Relaxed structures: WSeS

In WSeS, one W atom in 12 (next to 6 Se) was replaced by V or Mo. All runs used one cell of 36 atoms, in which the atoms and the lattice relaxed.

Mo substituting for W (next to 6 Se) in WSeS (P-6m2), 1 in 12, relaxed in PBE+D3(BJ) (GPAW):
{"group": "P-62m", "cell": {"a": 5.565, "c": 24.91}, "sites": [["Mo", "1a", 0, 0, 0], ["S", "2e", 0, 0, 0.3208], ["S", "4h", "1/3", "2/3", 0.3208], ["S", "6i", 0, 0.6667, 0.4376], ["Se", "2e", 0, 0, 0.1898], ["Se", "4h", "1/3", "2/3", 0.1898], ["Se", "6i", 0, 0.6672, 0.0685], ["W", "1b", 0, 0, 0.5], ["W", "2c", "1/3", "2/3", 0], ["W", "2d", "1/3", "2/3", 0.5], ["W", "6i", 0, 0.6666, 0.2588]]}
